Trigonal BaMg8As6 from first principles

BaMg8As6 was built from BaSr8As6 (R-3) by replacing Sr by Mg.

Our DFT code relaxed the cell in PBEsol, with our DFT code's soft PAW datasets, plane waves to 420 eV, Gaussian smearing of 0.02 eV.

Computing times, on virtual CPUs of a shared Intel Xeon server
Method | k-points | One run
PBEsol (our DFT code) | 4×4×4 | 68 s on 1 CPU
One run is the wall time to compute the 15-atom cell from scratch, at fixed geometry with those k-points, plus any analysis of its bands, orbitals and charges, which differs between methods.

The cell's proportions changed by 27% as it relaxed.

The crystal is trigonal (R-3). Its primitive cell in POSCAR format:
BaMg8As6
1.0
3.7509 2.1656 7.0856
-3.7509 2.1656 7.0856
0 -4.3312 7.0856
As Mg Ba
6 8 1
Direct
0.4356 0.7342 0.0767
0.5644 0.2658 0.9233
0.7342 0.0767 0.4356
0.2658 0.9233 0.5644
0.0767 0.4356 0.7342
0.9233 0.5644 0.2658
0.6696 0.6696 0.6696
0.3304 0.3304 0.3304
0.5567 0.8708 0.2053
0.4433 0.1292 0.7947
0.8708 0.2053 0.5567
0.1292 0.7947 0.4433
0.2053 0.5567 0.8708
0.7947 0.4433 0.1292
0 0 0

Band gap (eV): PBEsol gives 1.05
Formation energy (eV/atom): PBEsol gives −0.679
Volume per atom (Å³): PBEsol gives 23.02
Bulk modulus (GPa): PBEsol gives 50
Harmonic-mean electron mass (m_e): PBEsol gives 0.087
Harmonic-mean hole mass (m_e): PBEsol gives 0.23
Shear modulus (GPa): PBEsol gives 26
Debye temperature from elasticity (K): PBEsol gives 305
Highest TO phonon at Γ (cm⁻¹): PBEsol gives 304

In PBEsol the gap is direct; the valence edge is mainly As p; the conduction edge is mainly Mg s and As s. OptPBE-vdW in the program VASP has no result, as it relaxes the parent to another structure. r2SCAN in our DFT code has no result, as it relaxes the parent to another structure.

At 0 K, PBEsol finds no imaginary vibration at the zone centre.